Orthorhombic Mo2RhCo from first principles

Mo2RhCo was modelled from Mo2RhNi (Pmmm) by replacing Ni by Co.

How was it computed?
Our DFT code relaxed the cell in r2SCAN, with our DFT code's soft PAW datasets, plane waves to 500 eV, Gaussian smearing of 0.1 eV. A copy was also relaxed with the hybrid HSE06 (our DFT code) and PBEsol (our DFT code).

Computing times, on virtual CPUs of a shared Intel Xeon server
Method | k-points | One run
r2SCAN (our DFT code) | 15×11×8 | 3.8 min on 2 CPUs
PBEsol (our DFT code) | 15×11×8 | 3.5 min on 1 CPU
r2SCAN (our DFT code, second run) | 15×11×8 | 1.7 min on 1 CPU
HSE06 (our DFT code) | 12×9×7 | 2.7 min on 4 CPUs
RPA@r2SCAN (VASP) | n/a | not given
One run is the wall time to compute the 4-atom cell from scratch, at fixed geometry with those k-points, plus any analysis of its bands, orbitals and charges, which differs between methods. The RPA's time for a cell covers about twenty starts of its program, on the primitive cell and several k-meshes, which count as one run.

The properties listed below are for a state with no moment on Co. HSE06 tends to make a metal's bands too wide and its moments too large, so a GGA is often nearer to measurement. The density of states is a broadened average over interpolated bands, and can be 20% or more from the value at the Fermi level itself.

Where are the atoms?
The crystal is orthorhombic (Pmmm). Its primitive cell in JSON:
{"lattice_angstrom": [[2.6851, 0.0, 0.0], [0.0, 3.7914, 0.0], [0.0, 0.0, 5.3553]], "species": ["Co", "Mo", "Mo", "Rh"], "fractional": [[0.5, 0.5, 0.0], [0.0, 0.0, 0.2396], [0.0, 0.0, 0.7604], [0.5, 0.5, 0.5]]}

What is known of its stability?
At 0 K, r2SCAN finds no imaginary vibration at the zone centre. The RPA's numerical error is about 5 meV per atom in a crystal with a clear gap and 15 in one without, or at times three times that, so it doesn't resolve smaller differences. Its formation energies count from magnetic elements whose own energies can be 0.1 to 0.2 eV per atom off. In RPA@r2SCAN (VASP), at the r2SCAN geometry, this crystal's formation energy from the elements is −0.032 eV/atom.

What does the calculation predict?
Formation energy (eV/atom): r2SCAN gives 0.007, HSE06 gives 0.125, PBEsol gives −0.086
Volume per atom (Å³): r2SCAN gives 13.63, HSE06 gives 13.41, PBEsol gives 13.42
Bulk modulus (GPa): PBEsol gives 289
Density of states at E_F (states/eV per atom): r2SCAN gives 0.57, HSE06 gives 0.40, PBEsol gives 0.62
Shear modulus (GPa): PBEsol gives 136
Debye temperature from elasticity (K): PBEsol gives 493

It has no band gap in r2SCAN, and the states at the Fermi level are mainly Mo d and Co d. It has none in HSE06 either.